Relaxed structures: Sc3In3GaN7

Biaxial strain was applied to Sc3In3GaN7 in the (0001) plane. Positive strain is tensile. The atoms and the rest of the lattice relaxed, so that the only stress is the imposed one.

Sc3In3GaN7 (R3m), +0.75% biaxial strain in the (0001) plane, relaxed in PBEsol (VASP):
{"group": "R3m", "cell": {"a": 3.224, "c": 54.427}, "sites": [["Ga", "3a", 0, 0, 0.2864], ["In", "3a", 0, 0, 0.573], ["In", "3a", 0, 0, 0.8564], ["In", "3a", 0, 0, 0.9998], ["N", "3a", 0, 0, 0.0713], ["N", "3a", 0, 0, 0.2147], ["N", "3a", 0, 0, 0.3583], ["N", "3a", 0, 0, 0.4979], ["N", "3a", 0, 0, 0.641], ["N", "3a", 0, 0, 0.785], ["N", "3a", 0, 0, 0.9318], ["Sc", "3a", 0, 0, 0.142], ["Sc", "3a", 0, 0, 0.4281], ["Sc", "3a", 0, 0, 0.7143]]}

Sc3In3GaN7 (R3m), +1.5% biaxial strain in the (0001) plane, relaxed in PBEsol (VASP):
{"group": "R3m", "cell": {"a": 3.248, "c": 54.223}, "sites": [["Ga", "3a", 0, 0, 0.7136], ["In", "3a", 0, 0, 0.0001], ["In", "3a", 0, 0, 0.1436], ["In", "3a", 0, 0, 0.427], ["N", "3a", 0, 0, 0.0682], ["N", "3a", 0, 0, 0.215], ["N", "3a", 0, 0, 0.3589], ["N", "3a", 0, 0, 0.5021], ["N", "3a", 0, 0, 0.6417], ["N", "3a", 0, 0, 0.7854], ["N", "3a", 0, 0, 0.9288], ["Sc", "3a", 0, 0, 0.2857], ["Sc", "3a", 0, 0, 0.5719], ["Sc", "3a", 0, 0, 0.858]]}

Sc3In3GaN7 (R3m), +2.25% biaxial strain in the (0001) plane, relaxed in PBEsol (VASP):
{"group": "R3m", "cell": {"a": 3.272, "c": 54.019}, "sites": [["Ga", "3a", 0, 0, 0.2864], ["In", "3a", 0, 0, 0.573], ["In", "3a", 0, 0, 0.8564], ["In", "3a", 0, 0, 0.9999], ["N", "3a", 0, 0, 0.0712], ["N", "3a", 0, 0, 0.2146], ["N", "3a", 0, 0, 0.3583], ["N", "3a", 0, 0, 0.4979], ["N", "3a", 0, 0, 0.6411], ["N", "3a", 0, 0, 0.785], ["N", "3a", 0, 0, 0.9318], ["Sc", "3a", 0, 0, 0.142], ["Sc", "3a", 0, 0, 0.4281], ["Sc", "3a", 0, 0, 0.7143]]}

Sc3In3GaN7 (R3m), +2.25% biaxial strain in the (0001) plane, other dimensions held, relaxed in PBEsol (VASP):
{"group": "R3m", "cell": {"a": 3.272, "c": 54.633}, "sites": [["Ga", "3a", 0, 0, 0.2864], ["In", "3a", 0, 0, 0.573], ["In", "3a", 0, 0, 0.8564], ["In", "3a", 0, 0, 0.9999], ["N", "3a", 0, 0, 0.0713], ["N", "3a", 0, 0, 0.2146], ["N", "3a", 0, 0, 0.3584], ["N", "3a", 0, 0, 0.4979], ["N", "3a", 0, 0, 0.6411], ["N", "3a", 0, 0, 0.785], ["N", "3a", 0, 0, 0.9317], ["Sc", "3a", 0, 0, 0.142], ["Sc", "3a", 0, 0, 0.4281], ["Sc", "3a", 0, 0, 0.7143]]}
